Relaxed structures: HfZrNbN3

Biaxial strain was applied to HfZrNbN3 in the (001) plane. Positive strain is tensile. The atoms and the rest of the lattice relaxed, so that the only stress is the imposed one.

HfZrNbN3 (I4mm), +1% biaxial strain in the (001) plane, relaxed in PBEsol (GPAW):
{"group": "I4mm", "cell": {"a": 3.193, "c": 13.433}, "sites": [["Hf", "2a", 0, 0, 0.4965], ["N", "2a", 0, 0, 0.0004], ["N", "2a", 0, 0, 0.3359], ["N", "2a", 0, 0, 0.6632], ["Nb", "2a", 0, 0, 0.8308], ["Zr", "2a", 0, 0, 0.1733]]}

HfZrNbN3 (I4mm), +1% biaxial strain in the (001) plane, relaxed in r2SCAN (VASP):
{"group": "I4mm", "cell": {"a": 3.211, "c": 13.575}, "sites": [["Hf", "2a", 0, 0, 0.4966], ["N", "2a", 0, 0, 0.0003], ["N", "2a", 0, 0, 0.3391], ["N", "2a", 0, 0, 0.6597], ["Nb", "2a", 0, 0, 0.8284], ["Zr", "2a", 0, 0, 0.1759]]}

HfZrNbN3 (I4mm), +2% biaxial strain in the (001) plane, relaxed in PBEsol (GPAW):
{"group": "I4mm", "cell": {"a": 3.225, "c": 13.386}, "sites": [["Hf", "2a", 0, 0, 0.4967], ["N", "2a", 0, 0, 0.0003], ["N", "2a", 0, 0, 0.336], ["N", "2a", 0, 0, 0.6633], ["Nb", "2a", 0, 0, 0.8307], ["Zr", "2a", 0, 0, 0.173]]}

HfZrNbN3 (I4mm), +2% biaxial strain in the (001) plane, relaxed in r2SCAN (VASP):
{"group": "I4mm", "cell": {"a": 3.243, "c": 13.516}, "sites": [["Hf", "2a", 0, 0, 0.4966], ["N", "2a", 0, 0, 0.0003], ["N", "2a", 0, 0, 0.3387], ["N", "2a", 0, 0, 0.6602], ["Nb", "2a", 0, 0, 0.8289], ["Zr", "2a", 0, 0, 0.1753]]}

HfZrNbN3 (I4mm), +3% biaxial strain in the (001) plane, relaxed in PBEsol (GPAW) (doubtful):
{"group": "I4mm", "cell": {"a": 3.257, "c": 13.341}, "sites": [["Hf", "2a", 0, 0, 0.497], ["N", "2a", 0, 0, 0.0002], ["N", "2a", 0, 0, 0.336], ["N", "2a", 0, 0, 0.6634], ["Nb", "2a", 0, 0, 0.8307], ["Zr", "2a", 0, 0, 0.1727]]}

HfZrNbN3 (I4mm), +3% biaxial strain in the (001) plane, relaxed in PBE (VASP):
{"group": "I4mm", "cell": {"a": 3.286, "c": 13.473}, "sites": [["Hf", "2a", 0, 0, 0.4968], ["N", "2a", 0, 0, 0.0002], ["N", "2a", 0, 0, 0.3373], ["N", "2a", 0, 0, 0.6619], ["Nb", "2a", 0, 0, 0.83], ["Zr", "2a", 0, 0, 0.1737]]}

HfZrNbN3 (I4mm), +3% biaxial strain in the (001) plane, relaxed in r2SCAN (VASP):
{"group": "I4mm", "cell": {"a": 3.274, "c": 13.462}, "sites": [["Hf", "2a", 0, 0, 0.4968], ["N", "2a", 0, 0, 0.0003], ["N", "2a", 0, 0, 0.3384], ["N", "2a", 0, 0, 0.6606], ["Nb", "2a", 0, 0, 0.8292], ["Zr", "2a", 0, 0, 0.1747]]}

HfZrNbN3 (I4mm), +3% biaxial strain in the (001) plane, other dimensions held, relaxed in PBEsol (GPAW):
{"group": "I4mm", "cell": {"a": 3.257, "c": 13.481}, "sites": [["Hf", "2a", 0, 0, 0.4966], ["N", "2a", 0, 0, 0.0002], ["N", "2a", 0, 0, 0.3362], ["N", "2a", 0, 0, 0.6631], ["Nb", "2a", 0, 0, 0.8304], ["Zr", "2a", 0, 0, 0.1735]]}

HfZrNbN3 (I4mm), +3% biaxial strain in the (001) plane, other dimensions held, relaxed in r2SCAN (VASP):
{"group": "I4mm", "cell": {"a": 3.274, "c": 13.637}, "sites": [["Hf", "2a", 0, 0, 0.4965], ["N", "2a", 0, 0, 0.0001], ["N", "2a", 0, 0, 0.339], ["N", "2a", 0, 0, 0.66], ["Nb", "2a", 0, 0, 0.8286], ["Zr", "2a", 0, 0, 0.1758]]}
